Relaxed structures: La5Pb3Se

One point defect at a time was put into La5Pb3Se: Se-on-Pb antisite; Se interstitial; C interstitial. The perfect cell has 36 atoms. Its lattice was held, and the atoms relaxed.

A neutral Se-on-Pb antisite in La5Pb3Se (P63/mcm), 36-atom cell, relaxed in r2SCAN:
{"group": "Amm2", "cell": {"a": 14.462, "b": 16.832, "c": 9.718}, "sites": [["La", "2a", 0, 0, 0.2525], ["La", "2b", 0.5, 0, 0.2519], ["La", "4c", 0.2464, 0, 0.7509], ["La", "4d", 0, 0.1246, 0.8766], ["La", "4e", 0.5, 0.1251, 0.8711], ["La", "8f", 0.1264, 0.1687, 0.5004], ["La", "8f", 0.2524, 0.1257, 0.1253], ["La", "8f", 0.3789, 0.1631, 0.4992], ["Pb", "2a", 0, 0, 0.6068], ["Pb", "4c", 0.2498, 0, 0.394], ["Pb", "4d", 0, 0.1975, 0.1985], ["Pb", "4e", 0.5, 0.1963, 0.1936], ["Pb", "8f", 0.2541, 0.1968, 0.8027], ["Se", "2b", 0.5, 0, 0.6108], ["Se", "4c", 0.1254, 0, 0.0029], ["Se", "4c", 0.3759, 0, 0.9964]]}

A neutral Se-on-Pb antisite in La5Pb3Se (P63/mcm), 36-atom cell, relaxed in PBEsol:
{"group": "Amm2", "cell": {"a": 14.051, "b": 16.678, "c": 9.629}, "sites": [["La", "2a", 0, 0, 0.2517], ["La", "2b", 0.5, 0, 0.2534], ["La", "4c", 0.2493, 0, 0.7502], ["La", "4d", 0, 0.1246, 0.8758], ["La", "4e", 0.5, 0.1247, 0.8702], ["La", "8f", 0.126, 0.1691, 0.5008], ["La", "8f", 0.2521, 0.126, 0.1254], ["La", "8f", 0.3797, 0.1612, 0.4993], ["Pb", "2a", 0, 0, 0.6064], ["Pb", "4c", 0.2479, 0, 0.3932], ["Pb", "4d", 0, 0.1968, 0.1982], ["Pb", "4e", 0.5, 0.1964, 0.193], ["Pb", "8f", 0.255, 0.1968, 0.8032], ["Se", "2b", 0.5, 0, 0.6114], ["Se", "4c", 0.1259, 0, 0.0017], ["Se", "4c", 0.376, 0, 0.9987]]}

A neutral Se interstitial in La5Pb3Se (P63/mcm), 36-atom cell, relaxed in r2SCAN:
37
Lattice="9.7177 0 0 -4.8589 8.4158 0 0 0 14.4616" pbc="T T T"
La 4.757 2.822 0.022
La -0.007 5.683 0.022
Se 9.586 0.178 0.108
Pb 6.7 5.178 1.846
Pb 5.822 0.042 1.861
La 2.373 0.084 1.868
La 8.41 2.216 1.868
Pb 1.868 3.37 1.861
La 3.556 6.378 1.868
Se 9.651 0.065 3.636
La 4.826 2.814 3.623
La -0.034 5.618 3.623
Pb 7.815 3.246 5.318
Pb 2.95 5.068 5.346
La 6.054 6.296 5.268
Pb -1.048 8.37 5.346
La 1.209 2.074 5.457
La 2.415 8.381 5.457
La 4.601 2.595 7.221
La 0.268 5.704 7.221
Se 4.906 8.285 7.247
Pb 6.983 4.688 7.977
La 8.549 1.974 8.96
Pb 1.921 3.285 9.15
La 3.722 6.261 9.149
La -2.468 8.298 9.149
Pb 1.01 8.369 9.15
Se 6.401 5.695 10.45
La 5.056 2.959 10.812
La -0.274 5.492 10.812
Se 9.631 0.1 10.962
La 7.204 0.035 12.664
Pb 3.806 0.077 12.682
La 1.183 2.169 12.664
Pb 2.846 5.133 12.682
Pb 7.753 3.353 12.902
La 5.98 6.424 13.113

A neutral Se interstitial in La5Pb3Se (P63/mcm), 36-atom cell, relaxed in PBEsol:
37
Lattice="9.629 0 0 -4.8145 8.339 0 0 0 14.0509" pbc="T T T"
La 4.704 2.802 0.017
La -0.007 5.642 0.017
Se 9.481 0.207 0.113
Pb 5.772 0.046 1.806
La 2.347 0.089 1.814
La 8.32 2.218 1.827
Pb 1.846 3.338 1.806
Pb 6.636 5.135 1.806
La 3.521 6.326 1.814
Se 9.552 0.084 3.53
La 4.776 2.778 3.523
La -0.022 5.567 3.523
La 5.992 6.251 5.087
Pb 7.751 3.203 5.151
Pb 2.937 5.025 5.195
Pb -1.048 8.283 5.195
La 1.204 2.065 5.317
La 2.382 8.304 5.317
La 4.558 2.56 7.025
La 0.276 5.647 7.025
Se 4.862 8.207 7.031
Pb 6.913 4.655 7.731
La 8.471 1.956 8.717
Pb 1.902 3.246 8.908
La 3.698 6.194 8.875
La -2.441 8.209 8.875
Pb 1.01 8.29 8.908
Se 6.345 5.639 10.169
La 5.033 2.939 10.489
La -0.29 5.425 10.489
Se 9.563 0.065 10.655
La 7.138 0.03 12.299
Pb 3.777 0.074 12.301
La 1.176 2.148 12.299
Pb 2.819 5.08 12.301
Pb 7.686 3.316 12.543
La 5.919 6.377 12.783

A neutral C interstitial in La5Pb3Se (P63/mcm), 36-atom cell, relaxed in r2SCAN:
37
Lattice="9.7177 0 0 -4.8589 8.4158 0 0 0 14.4616" pbc="T T T"
La 5.069 2.585 0.006
La -0.296 5.683 0.006
Se 4.767 8.257 0.024
La 8.477 2.031 1.835
La -2.479 8.357 1.835
Pb 1.868 3.235 1.871
Pb 6.731 5.022 1.931
La 3.597 6.23 1.93
Pb 0.983 8.34 1.931
La 4.814 2.785 3.653
La 0.005 5.562 3.653
Se 4.844 8.389 3.652
La 1.226 2.123 5.445
Pb 7.795 3.318 5.412
Pb -1.024 8.41 5.412
La 7.298 0.008 5.467
Pb 2.943 5.098 5.472
La -3.642 6.324 5.467
Se 0.046 0.079 7.245
La 4.927 2.783 7.262
La -0.054 5.658 7.262
Pb 1.924 3.332 8.802
La 2.5 0.01 9.08
Pb 5.865 0.078 9.067
La -1.241 2.17 9.08
Pb -2.865 5.118 9.067
La 3.691 6.394 9.067
Se 0.111 0.191 10.789
La 4.465 3.208 10.931
La 0.546 5.471 10.931
C 3.38 5.855 11.397
La 5.807 6.236 12.455
La 2.497 8.147 12.455
Pb 7.776 3.294 12.566
Pb -1.036 8.381 12.566
La 1.153 1.997 12.844
Pb 2.797 4.845 13.404

A neutral C interstitial in La5Pb3Se (P63/mcm), 36-atom cell, relaxed in PBEsol:
37
Lattice="9.629 0 0 -4.8145 8.339 0 0 0 14.0509" pbc="T T T"
Se 4.72 8.175 0.034
La 8.394 2.02 1.768
Pb 1.847 3.2 1.809
La -2.447 8.279 1.768
Pb 6.663 4.98 1.876
La 3.569 6.181 1.922
Pb 0.982 8.26 1.876
La 4.756 2.765 3.544
La 0.017 5.502 3.544
Se 4.809 8.33 3.551
Pb 3.798 -0.001 5.24
Pb -1.9 3.289 5.24
La 7.231 0.015 5.309
La 1.223 2.118 5.274
La -3.603 6.27 5.309
Pb 2.923 5.063 5.351
Se 0.053 0.092 7.032
La 4.908 2.75 7.06
La -0.073 5.626 7.06
Pb 1.9 3.291 8.509
La 2.47 0.015 8.821
Pb 5.804 0.083 8.839
La -1.222 2.147 8.821
Pb -2.83 5.068 8.839
La 3.653 6.328 8.763
Se 0.086 0.149 10.485
La 4.407 3.201 10.633
La 0.569 5.417 10.633
C 3.326 5.76 11.062
La 5.766 6.171 12.129
La 2.462 8.079 12.129
Pb 7.71 3.256 12.179
Pb -1.035 8.305 12.179
La 1.144 1.981 12.476
Pb 2.779 4.814 13.083
La 5.027 2.551 14.043
La -0.304 5.629 14.043
